Crystal record: TlMnLaMoO6 (F-43m)

TlMnLaMoO6 was derived from KMgLaWO6 (F-43m) by replacing W by Mo, then replacing K by Tl, then replacing Mg by Mn.

Method
PBE: plane-wave DFT (GPAW), gave the structure
PET-OMat-S: machine-learned potential, relaxed for itself

Computing times, on virtual CPUs of a shared server
Method | k-points | One run
PBE (GPAW) | 7×7×7 | 2.1 min on 8 CPUs
PET-OMat-S | n/a | under 1 s on 1 CPU
One run is the wall time to compute the 10-atom cell from scratch, at fixed geometry with those k-points, plus any analysis of its bands, orbitals and charges, which differs between methods.

A machine-learned potential finds that this structure, once disturbed, distorts and gains at least 58 meV per atom. The density of states is a broadened average over interpolated bands, and can be 20% or more from the value at the Fermi level itself. PBE often misses the gap of magnetic compounds like this one. The formation energy's elemental references include antiferromagnetic fcc Mn. The spins were started parallel, and another order may lie lower.

Structure
The crystal is cubic (F-43m). Its primitive cell in JSON:
{"lattice_angstrom": [[0.0, 3.9974, 3.9974], [3.9974, 0.0, 3.9974], [3.9974, 3.9974, 0.0]], "species": ["O", "O", "O", "O", "O", "O", "Mn", "Tl", "La", "Mo"], "fractional": [[0.7446, 0.2554, 0.2554], [0.2554, 0.7446, 0.7446], [0.2554, 0.7446, 0.2554], [0.7446, 0.2554, 0.7446], [0.2554, 0.2554, 0.7446], [0.7446, 0.7446, 0.2554], [0.0, 0.0, 0.0], [0.25, 0.25, 0.25], [0.75, 0.75, 0.75], [0.5, 0.5, 0.5]]}

Properties
Method | Formation energy (eV/atom) | Spin moment per atom (μB) | Volume per atom (Å³) | Density of states at E_F (states/eV per atom)
PBE | −1.947 | 0.35 | 12.77 | 0.38
PET-OMat-S | n/a | n/a | 13.48 | n/a

It has no band gap in PBE, and the states at the Fermi level are mainly Mn d and Mo d.

Stability
At 0 K, PET-OMat-S finds it unstable, with imaginary vibration at the zone centre (down to 202i cm⁻¹).